Relaxed structures from a DFT study of Sb on Be's site in BeO (P63mc)

They can include metastable forms and reference structures, such as a clean host or a free molecule. Learned potentials proposed many of the starting structures, and made any amorphous part.

A periodic cell (Be51O52Sb, charge +3), relaxed in r2SCAN:
104
Lattice="6.7271 6.991 0 -2.6908 9.3213 0 4.0363 2.3303 8.741" pbc="T T T"
Be 1.456 4.019 0.045
Be 5.306 6.054 0.045
Be 0.014 6.212 0.006
Be 2.683 6.233 0.004
Be -1.287 8.378 0.048
Be 1.332 8.532 0.006
Be 3.862 8.578 0.047
Be 0.175 10.886 0.045
Be 2.712 10.885 0.005
Be 5.278 11.022 0.048
Be 1.344 13.179 0.005
Be 4.016 13.218 0.005
O 1.348 3.888 1.656
O 4.029 3.875 1.676
O 0.001 6.213 1.65
O 2.69 6.22 1.653
O 5.37 6.209 1.657
O -1.345 8.537 1.654
O 1.341 8.544 1.65
O 4.028 8.548 1.654
O 6.725 8.544 1.691
O 0.006 10.868 1.657
O 2.703 10.873 1.651
O 5.38 10.888 1.654
O 4.031 13.214 1.651
Be 2.678 3.095 2.182
Be 4.012 5.445 2.175
Be 1.343 5.466 2.2
Be 0.018 7.752 2.207
Be 2.666 7.768 2.204
Be 1.373 10.081 2.199
Be 4.033 10.104 2.21
Be 2.713 12.415 2.163
Be 5.383 12.457 2.203
Be 4.037 14.749 2.207
Be 5.287 7.722 2.251
Be -1.258 10.036 2.252
Be 6.72 10.206 2.251
O 1.344 5.441 3.831
O 0 7.767 3.84
O 2.689 7.77 3.836
O 5.379 7.765 3.836
O 8.075 7.763 3.838
O 1.346 10.094 3.83
O 4.038 10.097 3.836
O 6.726 10.103 3.836
O 2.688 12.429 3.849
O 5.382 12.431 3.835
O 4.038 14.76 3.833
O 2.692 3.107 3.852
O 4.034 5.431 3.852
Be 4.039 3.881 4.055
Be 1.327 3.907 4.361
Be 2.665 6.232 4.353
Be 5.406 6.218 4.36
Be 1.34 8.541 4.372
Be 4.027 8.548 4.378
Be 6.727 8.547 4.378
Be 0.008 10.848 4.361
Be 2.69 10.846 4.351
Be 5.368 10.883 4.378
Be 4.06 13.215 4.351
Be 6.725 13.211 4.372
Be 5.387 15.521 4.38
O 2.679 6.233 6.003
O 5.399 6.225 6.004
O 4.038 8.537 6.019
O 9.407 8.526 6.004
O 1.336 8.555 6.024
O 6.733 8.551 6.016
O 2.691 10.855 6.001
O 5.372 10.878 6.019
O 8.054 10.885 6.003
O 4.056 13.207 6.003
O 6.738 13.208 6.023
O 5.376 15.524 6.024
O 4.035 3.884 6.416
Be 4.036 5.581 6.421
Be 9.291 10.028 6.423
Be 2.814 12.355 6.419
Be 8.049 7.738 6.544
Be 2.676 7.803 6.543
Be 5.393 7.795 6.543
Be 1.339 10.088 6.535
Be 4.05 10.074 6.543
Be 6.696 10.099 6.543
Be 5.418 12.424 6.543
Be 8.067 12.442 6.536
Be 4.048 14.756 6.537
Be 6.727 14.758 6.549
O 6.698 5.406 8.219
O 4.038 5.732 8.184
O 8.035 7.715 8.21
O 2.664 7.824 8.205
O 5.403 7.802 8.201
O 9.162 9.951 8.184
O 4.054 10.063 8.2
O 6.687 10.1 8.2
O 2.943 12.28 8.184
O 5.442 12.422 8.206
O 8.114 12.419 8.213
O 6.724 14.759 8.216
O 8.059 17.13 8.214
Sb 4.036 3.884 8.515

A periodic cell (Be51O52Sb, charge +1), relaxed in r2SCAN:
104
Lattice="6.7271 6.991 0 -2.6908 9.3213 0 4.0363 2.3303 8.741" pbc="T T T"
Sb 0.031 1.558 0.007
Be 2.728 10.89 0.001
Be 1.333 13.179 0
Be 4.011 13.24 0.001
O 1.332 3.882 1.646
O -0.002 6.22 1.643
O 2.693 6.221 1.649
O 5.369 6.231 1.648
O 4.043 8.546 1.642
O -1.346 8.565 1.638
O 1.341 8.551 1.641
O -0.013 10.866 1.644
O 2.703 10.883 1.649
O 5.394 10.884 1.642
O 4.026 13.224 1.649
O 4.025 3.878 1.652
O 6.714 8.552 2.092
Be 2.685 3.105 2.189
Be 4.022 5.43 2.189
Be 1.342 5.456 2.18
Be 0.007 7.768 2.184
Be 2.678 7.774 2.183
Be 1.358 10.095 2.179
Be 4.043 10.104 2.186
Be 2.687 12.435 2.186
Be 5.38 12.451 2.183
Be 4.033 14.773 2.182
Be 5.317 7.744 2.316
Be -1.297 10.068 2.316
Be 6.719 10.172 2.317
O 2.686 3.109 3.846
O 4.031 5.431 3.843
O 1.343 5.451 3.815
O -0.002 7.768 3.827
O 2.682 7.782 3.821
O 1.348 10.098 3.812
O 4.045 10.099 3.825
O 2.686 12.435 3.84
O 5.38 12.439 3.82
O 4.039 14.775 3.817
O 8.108 7.744 3.91
O 5.334 7.751 3.912
O 6.72 10.155 3.912
Be 2.674 6.235 4.339
Be 2.693 10.86 4.335
Be 4.049 13.223 4.335
Be 1.34 3.918 4.375
Be 4.033 3.884 4.356
Be 5.388 6.209 4.374
Be 1.337 8.549 4.359
Be 4.014 8.551 4.393
Be 6.724 8.554 4.374
Be 0.018 10.863 4.375
Be 5.364 10.901 4.392
Be 6.727 13.213 4.358
Be 5.389 15.52 4.393
O 2.667 6.25 5.971
O 5.411 6.226 5.995
O 4.029 8.546 6.028
O 9.417 8.527 5.997
O 1.332 8.557 6.009
O 6.732 8.56 6.025
O 2.69 10.843 5.967
O 5.363 10.89 6.028
O 8.054 10.906 5.997
O 4.071 13.221 5.967
O 6.737 13.216 6.009
O 5.381 15.522 6.029
O 4.038 3.889 6.097
Be 4.032 5.551 6.443
Be 2.791 12.374 6.428
Be 2.604 3.066 6.453
Be 2.672 7.8 6.543
Be 5.392 7.788 6.543
Be 8.059 7.75 6.542
Be 1.341 10.101 6.529
Be 4.039 10.088 6.548
Be 6.707 10.111 6.543
Be 5.408 12.438 6.542
Be 8.075 12.449 6.53
Be 4.041 14.753 6.535
Be 6.728 14.763 6.551
O 3.029 12.234 8.033
O 4.025 5.812 8.054
O 9.114 9.934 8.071
O 6.703 5.411 8.202
O 8.031 7.708 8.203
O 2.647 7.847 8.201
O 5.415 7.817 8.201
O 4.063 10.047 8.199
O 6.675 10.109 8.199
O 5.469 12.436 8.202
O 8.109 12.437 8.199
O 6.727 14.767 8.208
O 8.059 17.129 8.2
Be 5.434 6.326 8.733
Be 4.048 8.543 8.734
Be 9.335 8.453 8.737
Be 6.726 8.565 8.736
Be 2.761 10.777 8.728
Be 5.372 10.872 8.732
Be 7.952 10.882 8.735
Be 4.168 13.184 8.73
Be 9.369 13.336 8.734

A periodic cell (Be51O52Sb, charge -1), relaxed in r2SCAN:
104
Lattice="6.7271 6.991 0 -2.6908 9.3213 0 4.0363 2.3303 8.741" pbc="T T T"
Be 5.411 6.226 0.006
Be -1.412 8.565 0.009
Sb 0.014 1.312 0.15
O 1.335 3.882 1.647
O 0.003 6.204 1.642
O 1.345 8.546 1.649
O 4.055 8.54 1.641
O -0.021 10.854 1.643
O 5.393 10.882 1.647
O 4.018 3.861 1.653
O 2.697 6.225 1.655
O 5.34 6.184 1.714
O -1.311 8.504 1.717
O 2.706 10.874 1.652
O 4.018 13.211 1.656
Be 2.669 3.096 2.172
Be 1.345 5.439 2.156
Be 4.014 5.411 2.195
Be 0.015 7.741 2.191
Be 2.691 7.774 2.173
O 6.722 8.527 2.23
Be 1.352 10.092 2.168
Be 4.06 10.098 2.174
Be 2.683 12.429 2.181
Be 5.379 12.434 2.164
Be 4.034 14.761 2.193
Be 5.32 7.713 2.342
Be -1.298 10.027 2.34
Be 6.721 10.138 2.269
O 2.679 3.101 3.835
O 4.019 5.417 3.845
O 1.34 5.453 3.797
O 0.015 7.751 3.842
O 2.686 7.785 3.814
O 1.355 10.093 3.808
O 4.047 10.096 3.826
O 2.685 12.432 3.833
O 5.381 12.438 3.813
O 4.047 14.772 3.825
O 5.305 7.741 3.941
O 8.137 7.724 3.941
O 6.712 10.176 3.914
Be 2.671 6.229 4.333
Be 6.725 8.556 4.345
Be 2.696 10.861 4.338
Be 4.053 13.225 4.326
Be 1.332 3.922 4.358
Be 4.024 3.882 4.377
Be 5.383 6.197 4.379
Be 1.345 8.539 4.361
Be 4.007 8.551 4.416
Be 0.027 10.864 4.383
Be 5.364 10.902 4.396
Be 6.73 13.203 4.359
Be 5.403 15.51 4.408
O 2.644 6.248 5.935
O 4.087 13.239 5.934
O 5.444 6.228 5.967
O 1.34 8.542 5.994
O 9.431 8.536 5.989
O 4.024 8.554 6.048
O 6.737 8.568 6.019
O 2.684 10.851 5.958
O 5.35 10.895 6.035
O 8.037 10.924 5.964
O 6.726 13.214 6.004
O 5.399 15.534 6.037
O 4.036 3.892 6.053
Be 2.78 12.415 6.431
Be 2.61 3.102 6.457
Be 4.039 5.558 6.483
Be 1.342 10.086 6.529
Be 6.706 10.117 6.548
Be 8.077 12.453 6.526
Be 4.048 14.765 6.536
Be 2.683 7.773 6.574
Be 5.392 7.778 6.57
Be 8.076 7.776 6.567
Be 4.014 10.105 6.586
Be 5.395 12.445 6.553
Be 6.734 14.762 6.556
O 4.041 6.003 7.927
O 9.01 9.971 7.995
O 3.118 12.298 7.958
O 8.042 17.034 8.147
O 6.727 5.443 8.187
O 8.063 7.729 8.217
O 2.62 7.853 8.219
O 5.452 7.861 8.216
O 4.019 10.068 8.223
O 6.639 10.139 8.203
O 5.487 12.451 8.209
O 8.1 12.456 8.181
O 6.717 14.756 8.206
Be 5.364 6.286 8.687
Be 4.035 8.549 8.722
Be 6.755 8.582 8.734
Be 5.332 10.883 8.731
Be 7.962 10.907 8.698
Be 4.153 13.219 8.695
Be 6.779 13.223 8.736
Be 9.452 13.277 8.692
Be 5.369 15.536 8.733
Be 8.04 15.554 8.734

A periodic cell (Be51O52Sb, charge -2, atomic moments summing to 0.6 μB), relaxed in r2SCAN:
104
Lattice="6.7271 6.991 0 -2.6908 9.3213 0 4.0363 2.3303 8.741" pbc="T T T"
Be 5.409 10.807 0.005
Sb -0.094 1.615 0.301
O 4.02 3.87 1.649
O 1.341 3.907 1.671
O -0.002 6.209 1.657
O 2.689 6.223 1.657
O 5.345 6.211 1.665
O -1.333 8.534 1.662
O 1.326 8.542 1.652
O 3.971 8.547 1.719
O 0.017 10.861 1.672
O 2.705 10.885 1.657
O 5.358 10.938 1.722
O 4.015 13.232 1.651
Be 2.674 3.093 2.177
Be 4.017 5.424 2.177
Be 1.344 5.452 2.173
Be -0.004 7.759 2.174
Be 2.658 7.777 2.19
Be 1.358 10.092 2.163
Be 4.041 10.104 2.204
Be 2.684 12.433 2.173
Be 5.365 12.462 2.19
Be 4.028 14.786 2.163
Be 5.288 7.753 2.316
Be -1.297 10.062 2.285
Be 6.701 10.191 2.324
O 6.725 8.549 2.398
O 2.68 3.097 3.835
O 4.018 5.413 3.83
O 1.342 5.461 3.812
O 0.004 7.751 3.834
O 2.66 7.774 3.838
O 1.369 10.079 3.801
O 2.687 12.429 3.82
O 5.37 12.461 3.834
O 4.037 14.781 3.803
O 5.265 7.719 3.944
O 8.17 7.697 3.931
O 4.049 10.096 3.851
O 6.711 10.229 3.949
Be 2.669 6.229 4.342
Be 6.726 8.552 4.253
Be 2.695 10.849 4.337
Be 4.043 13.235 4.334
Be 1.339 3.929 4.381
Be 4.027 3.871 4.367
Be 5.378 6.2 4.369
Be 1.335 8.536 4.372
Be 3.996 8.541 4.423
Be 0.035 10.839 4.365
Be 5.36 10.918 4.424
Be 6.722 13.208 4.371
Be 5.4 15.511 4.399
O 2.658 6.234 5.943
O 2.679 10.811 5.93
O 4.075 13.24 5.929
O 4.044 3.878 6.019
O 5.441 6.217 5.957
O 1.337 8.529 6.014
O 6.744 8.561 6.008
O 8.059 10.92 5.972
O 6.722 13.211 6.008
O 5.394 15.515 6.03
O 6.754 17.817 5.955
O 4.025 8.533 6.053
O 5.352 10.892 6.054
Be 2.638 3.06 6.45
Be 4.05 5.511 6.442
Be 8.074 7.765 6.542
Be 1.35 10.087 6.531
Be 2.772 12.375 6.453
Be 8.071 12.442 6.535
Be 4.044 14.747 6.534
Be 2.685 7.755 6.588
Be 5.407 7.774 6.551
Be 4.022 10.097 6.594
Be 6.733 10.11 6.569
Be 5.37 12.439 6.585
Be 6.729 14.752 6.563
O 4.069 5.89 7.914
O 9.049 9.84 7.921
O 3.162 12.144 7.884
O 6.733 5.413 8.179
O 8.04 7.685 8.207
O 2.645 7.807 8.226
O 5.443 7.813 8.21
O 4.065 10.008 8.226
O 6.687 10.119 8.216
O 5.478 12.447 8.225
O 8.062 12.464 8.161
O 6.729 14.763 8.21
O 8.066 17.085 8.178
Be 5.397 6.24 8.689
Be 4.042 8.512 8.732
Be 9.384 8.517 8.69
Be 6.743 8.575 8.725
Be 2.719 10.884 8.693
Be 5.379 10.871 8.725
Be 8.151 10.901 8.739
Be 4.022 13.16 8.699
Be 6.761 13.212 8.735
Be 5.364 15.501 8.726
Be 8.07 15.553 8.733

A periodic cell (Be51O52Sb, atomic moments summing to 0.6 μB), relaxed in r2SCAN:
104
Lattice="6.7271 6.991 0 -2.6908 9.3213 0 4.0363 2.3303 8.741" pbc="T T T"
Sb 0.032 1.399 0.108
O 1.333 3.882 1.647
O 0 6.214 1.642
O 1.344 8.55 1.645
O 4.051 8.545 1.641
O -0.015 10.861 1.644
O 2.706 10.881 1.649
O 5.394 10.884 1.643
O 4.024 13.221 1.649
O 4.022 3.871 1.651
O 2.693 6.223 1.651
O 5.353 6.215 1.672
O -1.326 8.542 1.669
Be 2.675 3.104 2.18
Be 1.343 5.446 2.167
Be 4.017 5.423 2.19
Be 0.011 7.757 2.186
Be 2.685 7.775 2.176
O 6.72 8.542 2.185
Be 1.358 10.096 2.174
Be 4.053 10.105 2.18
Be 2.686 12.435 2.182
Be 5.379 12.443 2.172
Be 4.033 14.771 2.181
Be 5.314 7.732 2.338
Be -1.289 10.051 2.341
Be 6.721 10.16 2.299
O 2.683 3.107 3.84
O 4.026 5.425 3.841
O 1.344 5.454 3.805
O 0.005 7.762 3.832
O 2.682 7.785 3.816
O 1.352 10.099 3.811
O 4.046 10.098 3.826
O 2.686 12.436 3.833
O 5.38 12.442 3.816
O 4.041 14.777 3.817
O 5.316 7.745 3.932
O 8.126 7.734 3.933
O 6.716 10.171 3.917
Be 2.675 6.233 4.338
Be 2.695 10.864 4.335
Be 4.051 13.227 4.33
Be 1.336 3.923 4.37
Be 4.029 3.883 4.37
Be 5.382 6.203 4.381
Be 1.34 8.547 4.359
Be 4.009 8.551 4.404
Be 6.723 8.557 4.362
Be 0.023 10.867 4.383
Be 5.365 10.904 4.394
Be 6.73 13.209 4.357
Be 5.395 15.515 4.402
O 4.078 13.231 5.95
O 2.658 6.25 5.953
O 5.422 6.224 5.984
O 4.025 8.549 6.036
O 9.424 8.534 5.996
O 1.335 8.553 6.001
O 6.734 8.564 6.026
O 2.688 10.848 5.962
O 5.354 10.896 6.031
O 8.046 10.918 5.982
O 6.733 13.218 6.004
O 5.388 15.526 6.033
O 4.038 3.887 6.067
Be 2.784 12.398 6.431
Be 2.609 3.09 6.458
Be 4.032 5.545 6.481
Be 8.066 7.761 6.55
Be 1.342 10.097 6.529
Be 6.706 10.116 6.543
Be 5.404 12.445 6.546
Be 8.078 12.453 6.53
Be 4.041 14.759 6.538
Be 2.675 7.786 6.556
Be 5.391 7.78 6.552
Be 4.029 10.094 6.56
Be 6.73 14.764 6.554
O 4.024 5.886 7.995
O 9.05 9.955 8.029
O 3.088 12.256 7.994
O 6.717 5.424 8.196
O 8.042 7.717 8.207
O 5.427 7.831 8.204
O 2.637 7.851 8.206
O 4.049 10.052 8.207
O 6.655 10.118 8.199
O 5.48 12.443 8.204
O 8.101 12.447 8.192
O 6.723 14.765 8.208
O 8.055 17.093 8.177
Be 5.384 6.293 8.704
Be 4.044 8.54 8.727
Be 9.363 8.496 8.73
Be 6.73 8.569 8.734
Be 2.726 10.816 8.727
Be 5.359 10.877 8.732
Be 7.954 10.895 8.713
Be 4.162 13.202 8.71
Be 6.773 13.223 8.737
Be 9.415 13.303 8.707
Be 5.365 15.52 8.735
Be 8.047 15.564 8.735

A periodic cell (Be51O52Sb, charge +2, atomic moments summing to 0.8 μB), relaxed in r2SCAN:
104
Lattice="6.7271 6.991 0 -2.6908 9.3213 0 4.0363 2.3303 8.741" pbc="T T T"
Be 1.429 4.005 0.013
Be 5.306 6.092 0.015
Be 2.686 6.234 0
Be -1.286 8.415 0.011
Be 3.893 8.57 0.013
Be 0.15 10.878 0.013
Be 2.716 10.893 0.003
Be 5.304 11.012 0.013
Be 1.341 13.184 0.004
Be 4.013 13.228 0.003
O 1.338 3.886 1.647
O -0.001 6.221 1.644
O 5.368 6.227 1.648
O 4.04 8.549 1.642
O -1.346 8.559 1.64
O 1.342 8.55 1.644
O -0.006 10.871 1.647
O 2.702 10.882 1.65
O 5.392 10.886 1.642
O 4.027 13.222 1.649
O 4.026 3.88 1.656
O 2.692 6.222 1.651
O 6.721 8.551 1.931
Be 2.692 3.109 2.198
Be 4.016 5.429 2.194
Be 1.344 5.464 2.188
Be 0.013 7.763 2.193
Be 2.673 7.772 2.191
Be 1.367 10.092 2.187
Be 4.038 10.109 2.195
Be 2.69 12.434 2.187
Be 5.379 12.459 2.189
Be 4.033 14.764 2.191
Be 5.293 7.73 2.294
Be -1.267 10.052 2.295
Be 6.722 10.202 2.295
O 1.343 5.449 3.82
O 4.034 5.434 3.85
O -0.002 7.771 3.829
O 2.686 7.781 3.825
O 1.346 10.1 3.819
O 4.042 10.101 3.827
O 2.685 12.436 3.847
O 5.382 12.437 3.824
O 4.04 14.771 3.822
O 2.69 3.112 3.852
O 5.359 7.764 3.878
O 8.089 7.757 3.878
O 6.722 10.13 3.879
Be 4.036 3.886 4.335
Be 2.674 6.237 4.342
Be 2.692 10.86 4.339
Be 4.052 13.22 4.34
Be 1.337 3.914 4.368
Be 5.395 6.215 4.367
Be 1.338 8.549 4.362
Be 4.02 8.554 4.386
Be 6.726 8.554 4.39
Be 0.013 10.863 4.368
Be 5.365 10.895 4.385
Be 6.726 13.214 4.362
Be 5.387 15.523 4.388
O 2.673 6.245 5.985
O 5.404 6.229 5.998
O 4.033 8.545 6.022
O 9.413 8.529 6
O 1.335 8.558 6.013
O 6.732 8.559 6.024
O 2.692 10.851 5.983
O 5.367 10.888 6.022
O 8.053 10.899 6
O 4.064 13.217 5.983
O 6.736 13.215 6.013
O 5.379 15.526 6.026
O 4.037 3.89 6.126
Be 2.602 3.065 6.422
Be 4.033 5.548 6.414
Be 2.784 12.378 6.405
Be 8.057 7.748 6.543
Be 2.674 7.802 6.539
Be 5.391 7.793 6.542
Be 1.341 10.096 6.529
Be 4.044 10.085 6.542
Be 6.703 10.11 6.542
Be 5.411 12.436 6.539
Be 8.07 12.449 6.53
Be 4.045 14.758 6.534
Be 6.728 14.763 6.549
O 4.032 5.751 8.096
O 9.157 9.957 8.105
O 2.965 12.271 8.086
O 6.704 5.414 8.208
O 8.035 7.72 8.204
O 2.66 7.833 8.201
O 5.405 7.809 8.2
O 4.058 10.063 8.197
O 6.685 10.106 8.198
O 5.449 12.431 8.202
O 8.105 12.433 8.204
O 6.726 14.766 8.209
O 8.06 17.127 8.206
Sb 4.049 3.888 8.694
Be 4.048 8.547 8.739
Be 5.372 10.87 8.738

A periodic cell (Be51O52Sb, charge -5), relaxed in r2SCAN:
104
Lattice="6.7271 6.991 0 -2.6908 9.3213 0 4.0363 2.3303 8.741" pbc="T T T"
Sb 0.069 1.654 0.023
Be 2.743 10.904 0
Be 5.469 10.589 0.071
O 4.033 3.87 1.66
O 1.392 3.96 1.682
O 0.004 6.199 1.664
O 5.353 6.214 1.681
O 2.716 6.258 1.672
O -1.33 8.509 1.665
O 1.326 8.551 1.67
O 3.998 8.561 1.682
O 0.041 10.869 1.672
O 2.714 10.884 1.664
O 5.329 10.943 1.709
O 4.004 13.256 1.667
Be 6.721 10.062 1.965
Be -1.375 10.103 2.141
Be 2.668 3.099 2.166
Be 4.03 5.439 2.177
Be 1.36 5.466 2.177
Be -0.007 7.753 2.173
Be 2.682 7.792 2.194
Be 5.35 7.771 2.239
Be 1.354 10.101 2.168
Be 4.053 10.102 2.211
Be 2.697 12.434 2.167
Be 5.369 12.456 2.169
Be 4.024 14.799 2.182
O 6.693 8.549 2.491
O 2.66 3.081 3.79
O 4.014 5.408 3.811
O 1.348 5.476 3.817
O 0.005 7.743 3.835
O 2.662 7.778 3.846
O 1.379 10.08 3.804
O 2.713 12.41 3.785
O 5.37 12.464 3.829
O 4.031 14.782 3.82
O 8.193 7.682 3.91
O 4.05 10.086 3.853
O 5.229 7.688 3.955
O 6.708 10.241 3.978
Be 6.725 8.58 4.115
Be 4.016 3.846 4.292
Be 2.703 10.846 4.345
Be 4.042 13.232 4.337
Be 1.319 3.919 4.361
Be 2.685 6.216 4.377
Be 5.348 6.192 4.415
Be 1.336 8.533 4.385
Be 0.019 10.841 4.358
Be 5.384 10.904 4.418
Be 6.724 13.202 4.379
Be 5.4 15.53 4.401
Be 4.006 8.527 4.45
O 4.038 3.774 5.827
O 2.679 10.795 5.929
O 4.069 13.244 5.925
O 6.754 17.815 5.949
O 2.651 6.209 5.96
O 5.429 6.182 6.004
O 1.329 8.528 6.004
O 6.747 8.557 6.04
O 8.057 10.942 5.958
O 6.712 13.213 6.015
O 5.398 15.523 6.029
O 4.037 8.539 6.07
O 5.343 10.899 6.063
Be 2.656 3.091 6.489
Be 1.341 10.086 6.526
Be 2.721 12.4 6.478
Be 8.084 12.444 6.54
Be 4.044 14.753 6.545
Be 5.417 7.761 6.609
Be 8.078 7.799 6.581
Be 4.018 10.103 6.63
Be 6.744 10.101 6.572
Be 5.346 12.437 6.618
Be 6.733 14.761 6.566
Be 4.058 5.403 6.704
Be 2.739 7.712 6.687
O 3.982 6.386 7.928
O 8.802 9.774 7.879
O 3.316 12.053 7.852
O 6.783 5.443 8.168
O 8.071 7.66 8.241
O 5.551 7.883 8.24
O 2.545 8.019 8.227
O 6.617 10.182 8.236
O 5.51 12.484 8.242
O 8.058 12.467 8.177
O 6.726 14.777 8.214
O 8.031 17.144 8.162
O 4.073 9.976 8.258
Be 5.349 6.205 8.713
Be 4.034 8.456 8.701
Be 6.806 8.615 8.723
Be 9.438 8.645 8.715
Be 2.692 10.901 8.696
Be 5.327 10.905 8.727
Be 8.074 10.884 8.689
Be 3.944 13.215 8.708
Be 5.373 15.512 8.732
Be 8.017 15.633 8.738

A periodic cell (Be51O52Sb, charge -4, atomic moments summing to 0.6 μB), relaxed in r2SCAN:
104
Lattice="6.7271 6.991 0 -2.6908 9.3213 0 4.0363 2.3303 8.741" pbc="T T T"
Be 5.443 10.764 0.003
Be -0.166 10.885 0.005
Be 2.731 10.876 0
Sb 0.008 1.546 0.2
O 1.373 3.929 1.696
O 4.026 3.854 1.662
O 0.005 6.196 1.668
O 2.7 6.234 1.666
O 5.34 6.172 1.703
O -1.318 8.494 1.699
O 1.325 8.54 1.669
O 3.979 8.553 1.694
O 0.058 10.864 1.71
O 2.724 10.88 1.668
O 5.361 10.93 1.708
O 4.014 13.227 1.666
Be 2.677 3.09 2.19
Be 4.018 5.417 2.179
Be 1.356 5.453 2.175
Be 0.002 7.745 2.187
Be 2.673 7.78 2.187
Be 5.354 7.765 2.215
Be -1.322 10.076 2.223
Be 1.37 10.089 2.171
Be 4.06 10.095 2.2
Be 6.722 10.13 2.226
Be 2.69 12.427 2.177
Be 5.372 12.449 2.184
Be 4.031 14.78 2.182
O 6.73 8.549 2.503
O 2.678 3.094 3.835
O 4.014 5.408 3.827
O 1.343 5.472 3.815
O 2.663 7.778 3.84
O 1.386 10.076 3.811
O 2.694 12.423 3.817
O 5.367 12.463 3.834
O 4.042 14.778 3.816
O 0.014 7.74 3.85
O 5.24 7.704 3.941
O 4.056 10.092 3.851
O 6.709 10.262 3.945
O 5.516 16.997 3.937
Be 6.728 8.552 4.164
Be 2.671 6.229 4.341
Be 2.705 10.844 4.343
Be 4.045 13.238 4.341
Be 1.33 3.933 4.376
Be 4.022 3.87 4.354
Be 5.374 6.206 4.371
Be 1.342 8.533 4.383
Be 4.008 8.531 4.431
Be 0.038 10.836 4.372
Be 5.371 10.915 4.43
Be 6.721 13.204 4.384
Be 5.411 15.518 4.412
O 2.641 6.236 5.929
O 2.674 10.807 5.927
O 4.073 13.249 5.925
O 4.043 3.882 5.958
O 5.451 6.212 5.954
O 1.339 8.524 6.018
O 6.742 8.564 6.021
O 8.049 10.942 5.958
O 6.714 13.21 6.02
O 5.403 15.522 6.04
O 6.768 17.821 5.956
O 4.025 8.539 6.064
O 5.345 10.893 6.061
Be 2.633 3.077 6.487
Be 4.046 5.511 6.478
Be 1.346 10.086 6.535
Be 2.752 12.388 6.462
Be 8.072 12.442 6.537
Be 4.049 14.756 6.537
Be 2.704 7.743 6.624
Be 5.411 7.767 6.589
Be 8.077 7.798 6.588
Be 4.015 10.109 6.632
Be 6.739 10.099 6.593
Be 5.346 12.432 6.63
Be 6.727 14.753 6.572
O 3.274 12.085 7.839
O 4.036 6.104 7.86
O 8.835 9.774 7.869
O 6.748 5.424 8.166
O 8.043 7.651 8.235
O 5.469 7.834 8.239
O 2.605 7.85 8.244
O 6.619 10.141 8.238
O 5.502 12.457 8.246
O 8.076 12.457 8.168
O 6.73 14.756 8.217
O 8.052 17.071 8.165
O 4.047 9.988 8.253
Be 5.35 6.159 8.709
Be 4.043 8.499 8.73
Be 6.762 8.575 8.719
Be 9.469 8.64 8.732
Be 2.641 10.947 8.721
Be 5.333 10.89 8.731
Be 8.12 10.876 8.712
Be 5.362 15.499 8.731
Be 8.052 15.567 8.74

A periodic cell (Be51O52Sb, charge -3), relaxed in r2SCAN:
104
Lattice="6.7271 6.991 0 -2.6908 9.3213 0 4.0363 2.3303 8.741" pbc="T T T"
Sb 0.173 1.443 0.577
O 0.041 6.165 1.638
O 2.71 6.205 1.645
O 1.348 8.506 1.641
O 3.943 8.513 1.615
O 2.774 10.854 1.644
O 5.367 10.98 1.624
O 1.345 13.157 1.645
O 4.008 13.217 1.638
O 1.388 3.927 1.711
O 5.316 6.143 1.706
O -1.24 8.352 1.663
O 0.215 10.828 1.668
Be -1.111 9.94 2.099
Be 2.696 3.056 2.174
Be 1.385 5.438 2.174
Be 4.016 5.372 2.188
Be 0.053 7.679 2.186
Be 2.67 7.747 2.155
Be 1.464 10.056 2.174
Be 4.123 10.057 2.164
Be 2.698 12.403 2.164
Be 5.369 12.474 2.151
Be 4.033 14.767 2.167
Be 5.194 7.713 2.309
Be 6.677 10.278 2.314
O 6.192 8.848 2.521
O 2.692 3.077 3.831
O 3.999 5.356 3.844
O 1.362 5.489 3.814
O 8.108 7.723 3.755
O 0.015 7.751 3.84
O 2.665 7.77 3.817
O 1.388 10.059 3.81
O 4.077 10.073 3.832
O 2.697 12.399 3.819
O 5.369 12.463 3.812
O 4.036 14.75 3.811
O 5.19 7.598 3.98
Be 6.655 8.575 4.04
O 6.762 10.334 3.977
Be 2.684 6.225 4.34
Be 0 10.832 4.316
Be 2.717 10.831 4.34
Be 4.045 13.214 4.335
Be 5.378 15.534 4.346
Be 4.025 3.835 4.383
Be 1.376 3.955 4.388
Be 5.357 6.132 4.395
Be 1.347 8.525 4.368
Be 4.003 8.508 4.422
Be 5.383 10.92 4.415
Be 6.73 13.204 4.363
O 2.65 6.24 5.934
O 2.687 10.816 5.948
O 4.073 13.207 5.946
O 6.736 17.8 5.913
O 4.039 3.858 6.028
O 5.441 6.169 5.981
O 1.338 8.524 6.003
O 4.025 8.528 6.049
O 6.734 8.545 5.986
O 5.351 10.885 6.04
O 8.072 10.935 5.971
O 6.722 13.202 6.002
O 5.391 15.523 5.989
Be 2.627 3.058 6.486
Be 4.033 5.495 6.503
Be 8.061 7.779 6.543
Be 1.33 10.085 6.515
Be 6.741 10.076 6.532
Be 2.736 12.385 6.468
Be 8.088 12.433 6.534
Be 4.049 14.737 6.534
Be 6.721 14.753 6.541
Be 5.419 7.743 6.553
Be 2.693 7.753 6.579
Be 4.03 10.077 6.57
Be 5.386 12.422 6.563
O 4.014 5.971 7.916
O 8.952 9.815 7.904
O 3.038 12.211 7.957
O 6.743 5.392 8.17
O 8.047 7.655 8.203
O 5.45 7.803 8.209
O 2.62 7.856 8.205
O 4.051 10.028 8.197
O 6.637 10.104 8.184
O 5.465 12.42 8.197
O 8.096 12.431 8.168
O 6.726 14.737 8.19
O 8.053 17.083 8.158
Be 5.33 6.136 8.731
Be 4.065 8.504 8.706
Be 6.754 8.538 8.7
Be 9.424 8.6 8.732
Be 2.7 10.837 8.714
Be 8.068 10.827 8.668
Be 5.365 10.853 8.714
Be 4.065 13.173 8.724
Be 6.776 13.183 8.728
Be 9.445 13.234 8.691
Be 5.362 15.494 8.723
Be 8.041 15.564 8.721
